Relaxed structures: SbTaO4

The amount of N in SbTaO4 was varied, by putting it in place of one O atom (2-fold site) in cells of 48 and 24 atoms. In each cell the atoms and the lattice relaxed.

SbTaO4 (Pnna), relaxed in HSE06:
{"group": "Pnna", "cell": {"a": 5.557, "b": 11.879, "c": 4.977}, "sites": [["O", "8e", 0.0807, 0.0945, 0.4153], ["O", "8e", 0.1526, 0.7001, 0.5073], ["Sb", "4c", 0.25, 0, 0.6927], ["Ta", "4d", 0.1224, 0.25, 0.25]]}

N substituting for O (2-fold site) in SbTaO4 (Pnna), 3.12% N, spin-polarized, relaxed in HSE06:
48
Lattice="-5.5568 -0.0306 -4.9325 5.5923 -0.0006 -4.9727 -0.0319 -11.9408 -0.0371" pbc="T T T"
O 0.468 -7.159 -9.511
Ta 0.725 -8.938 -8.764
Sb -1.214 -11.803 -8.503
O 0.539 -10.874 -7.91
O 2.325 -1.225 -7.809
O 2.094 -8.503 -7.569
O -1.821 -3.634 -7.607
O -0.705 -8.471 -7.374
O -2.262 -10.844 -7.072
N 1.012 -3.773 -7.125
O 3.298 -10.887 -7.003
O -0.447 -1.15 -7.033
Sb 1.542 -11.905 -6.495
Ta -0.716 -2.877 -6.255
Ta -2.08 -8.926 -6.197
Ta 3.459 -8.915 -6.167
Sb 1.143 -5.682 -6.08
Sb -4.303 -5.917 -5.895
O -2.351 -7.151 -5.384
O 3.29 -7.162 -5.42
O 5.058 -4.869 -5.427
O -0.584 -4.858 -5.348
O -3.729 -9.633 -5.152
O 1.838 -9.585 -5.123
O 3.516 -2.442 -5.075
O -2.082 -2.402 -5.034
O 0.739 -2.467 -4.941
O 4.626 -9.669 -4.801
O -0.95 -9.628 -4.814
O -4.873 -2.533 -4.785
O 2.261 -4.848 -4.615
O 0.33 -7.104 -4.476
O -3.327 -4.878 -4.496
Sb 3.991 -5.915 -4.073
Sb -1.475 -6.02 -3.971
Ta 0.67 -8.864 -3.784
Ta -3.404 -2.954 -3.71
Ta 2.106 -2.915 -3.701
Sb -1.228 -11.828 -3.442
O 2.321 -1.139 -2.957
O 0.503 -10.835 -2.923
O 2.053 -8.393 -2.595
O -1.821 -3.619 -2.633
O -0.738 -8.498 -2.383
O 0.956 -3.58 -2.341
O -0.411 -1.142 -2.027
Sb 1.563 -11.87 -1.566
Ta -0.695 -2.929 -1.271

N substituting for O (2-fold site) in SbTaO4 (Pnna), 3.12% N, spin-polarized, relaxed in PBEsol (doubtful: the result may have an error that comes from the set-up or the analysis):
48
Lattice="-5.5437 -0.0283 -4.9094 5.5576 -0.0074 -4.9249 -0.0224 -11.8183 -0.0428" pbc="T T T"
O 0.38 -7.089 -9.478
Ta 0.694 -8.851 -8.706
Sb -1.247 -11.753 -8.456
O 0.536 -10.753 -7.868
O 2.371 -1.209 -7.737
O 2.106 -8.341 -7.579
O -1.799 -3.658 -7.597
O -0.673 -8.357 -7.297
O -2.236 -10.739 -6.999
N 1.057 -3.796 -7.029
O -0.389 -1.173 -6.992
Sb 1.528 -11.765 -6.414
Ta -2.082 -8.842 -6.152
Ta 3.443 -8.808 -6.153
Ta -0.715 -2.912 -6.207
Sb 1.157 -5.641 -5.994
Sb -4.309 -5.837 -5.936
O -2.392 -7.082 -5.355
O 3.173 -7.036 -5.411
O 5.012 -4.808 -5.368
O -0.608 -4.81 -5.296
O -3.759 -9.573 -5.185
O 1.784 -9.526 -5.181
O 3.454 -2.398 -5.054
O -2.11 -2.425 -5.034
O 4.556 -9.546 -4.755
O 0.678 -2.402 -4.818
O -0.981 -9.574 -4.741
O -4.883 -2.449 -4.745
O 0.335 -7.028 -4.511
O -3.335 -4.844 -4.469
O 2.223 -4.808 -4.498
Sb 3.993 -5.873 -3.971
Sb -1.547 -5.92 -3.895
Ta 0.684 -8.784 -3.782
Ta 2.088 -2.892 -3.658
Ta -3.444 -2.94 -3.636
Sb -1.223 -11.713 -3.493
O 0.529 -10.71 -2.927
O 2.385 -1.123 -2.897
O -1.744 -3.631 -2.684
O 2.097 -8.298 -2.635
O -0.692 -8.341 -2.378
O 1 -3.596 -2.236
O -2.263 -10.73 -2.061
O -0.368 -1.12 -2.026
Sb 1.537 -11.741 -1.492
Ta -0.689 -2.897 -1.27

N substituting for O (2-fold site) in SbTaO4 (Pnna), 3.12% N, spin-polarized, relaxed in r2SCAN:
48
Lattice="-5.5518 -0.0284 -4.9142 5.5789 0.0012 -4.9448 -0.0314 -11.9449 -0.0322" pbc="T T T"
O 0.448 -7.163 -9.472
Ta 0.734 -8.924 -8.719
Sb -1.19 -11.794 -8.479
O 0.563 -10.87 -7.866
O 2.32 -1.223 -7.762
O 2.146 -8.488 -7.571
O -1.806 -3.653 -7.614
O -0.649 -8.475 -7.292
N 1.016 -3.77 -7.064
O -2.237 -10.849 -7.03
O -0.442 -1.146 -6.998
Sb 1.56 -11.885 -6.43
Ta -2.068 -8.919 -6.153
Ta -0.733 -2.873 -6.236
Ta 3.468 -8.91 -6.129
Sb 1.114 -5.698 -6.05
Sb -4.342 -5.897 -5.902
O -2.359 -7.159 -5.354
O 3.261 -7.168 -5.374
O 5.014 -4.872 -5.396
O -0.619 -4.86 -5.324
O -3.741 -9.653 -5.165
O 1.813 -9.606 -5.144
O -2.141 -2.407 -5.058
O 3.449 -2.447 -5.089
O 0.679 -2.469 -4.871
O -0.968 -9.653 -4.74
O 4.601 -9.681 -4.733
O -4.923 -2.53 -4.737
O 2.226 -4.859 -4.573
O 0.328 -7.106 -4.459
O -3.353 -4.885 -4.478
Sb 3.956 -5.905 -4.013
Sb -1.53 -5.986 -3.931
Ta 0.686 -8.854 -3.768
Ta -3.429 -2.938 -3.682
Ta 2.088 -2.91 -3.674
Sb -1.197 -11.81 -3.461
O 0.534 -10.838 -2.909
O 2.325 -1.148 -2.928
O -1.797 -3.636 -2.675
O 2.111 -8.398 -2.621
O -0.675 -8.494 -2.326
O 0.971 -3.61 -2.282
O -2.263 -10.882 -2.028
O -0.407 -1.145 -2.029
Sb 1.583 -11.859 -1.524
Ta -0.709 -2.917 -1.282

N substituting for O (2-fold site) in SbTaO4 (Pnna), 6.25% N, spin-polarized, relaxed in HSE06 (doubtful: two programs disagree under PBEsol):
24
Lattice="-0.0329 0.0353 4.9468 5.594 0.0339 -0.0373 0.0718 11.9811 0.0837" pbc="T T T"
O 4.641 2.285 0.217
O 0.752 9.474 0.163
O 2.289 7.148 0.427
O 0.361 4.85 0.532
Sb 4.113 5.974 0.955
Ta 0.71 3.102 1.197
Ta 2.232 9.08 1.263
Sb 4.4 0.285 1.417
O 0.548 1.114 2.042
O 2.318 10.782 2.138
O 3.832 8.417 2.326
O 2.106 3.528 2.376
O 4.889 3.471 2.597
N 1.057 8.264 2.84
O 3.309 1.124 2.883
O 5.197 10.911 2.936
Sb 1.578 0.079 3.423
Ta 4.904 9.188 3.683
Ta 3.466 3.097 3.752
Sb 1.175 6.36 3.901
O 3.299 4.836 4.529
O 5.016 7.186 4.567
O 1.825 2.415 4.793
O 3.504 9.653 4.878

N substituting for O (2-fold site) in SbTaO4 (Pnna), 6.25% N, spin-polarized, relaxed in PBEsol (doubtful: two programs disagree under PBEsol):
24
Lattice="-0.013 0.032 4.9121 5.5646 0.0172 -0.0146 0.0366 11.8324 0.0762" pbc="T T T"
O 4.585 2.269 0.214
O 0.703 9.409 0.21
O 0.353 4.8 0.443
O 2.234 7.019 0.504
Sb 4.016 5.92 1.029
Ta 0.707 3.055 1.163
Ta 2.154 8.947 1.327
Sb 4.353 0.178 1.415
O 0.554 1.115 2.006
O 2.382 10.675 2.153
O 2.134 3.528 2.287
O 3.835 8.228 2.286
O 4.899 3.486 2.572
O 3.318 1.126 2.877
N 1.096 8.126 2.883
O 5.204 10.745 2.922
Sb 1.552 0.11 3.462
Ta 3.465 3.058 3.713
Ta 4.877 8.998 3.678
Sb 1.173 6.246 3.894
O 3.198 4.814 4.476
O 4.967 7.082 4.571
O 1.789 2.332 4.671
O 3.473 9.482 4.856

N substituting for O (2-fold site) in SbTaO4 (Pnna), 6.25% N, spin-polarized, relaxed in r2SCAN (doubtful: two programs disagree under PBEsol):
24
Lattice="-0.0257 0.0279 4.9258 5.5822 0.0306 -0.0291 0.0646 11.9758 0.0656" pbc="T T T"
O 4.624 2.281 0.239
O 0.706 9.473 0.179
O 2.256 7.123 0.437
O 0.367 4.85 0.504
Sb 4.052 6 0.977
Ta 0.725 3.109 1.181
Ta 2.198 9.078 1.267
Sb 4.413 0.268 1.4
O 0.576 1.113 2.028
O 2.326 10.775 2.135
O 2.159 3.534 2.319
O 3.841 8.387 2.268
O 4.936 3.476 2.613
N 1.066 8.251 2.844
O 3.33 1.123 2.871
O 5.189 10.898 2.914
Sb 1.593 0.102 3.442
Ta 3.482 3.094 3.736
Ta 4.883 9.171 3.651
Sb 1.147 6.323 3.875
O 3.274 4.827 4.515
O 4.977 7.169 4.545
O 1.813 2.385 4.723
O 3.456 9.624 4.818
